Relaxed structures: KTiPBr

In KTiPBr, every Br atom was replaced by Cl or I. Each began in the structure of KTiPBr, and the atoms and the lattice relaxed within its symmetry.

KTiPCl (R3m), held on the lattice of KTiPBr, spin-polarized, relaxed in PBEsol (VASP):
{"group": "R3m", "cell": {"a": 3.779, "c": 22.748}, "sites": [["Cl", "3a", 0, 0, 0.7336], ["K", "3a", 0, 0, 0.5053], ["P", "3a", 0, 0, 0.2732], ["Ti", "3a", 0, 0, 0.9879]]}
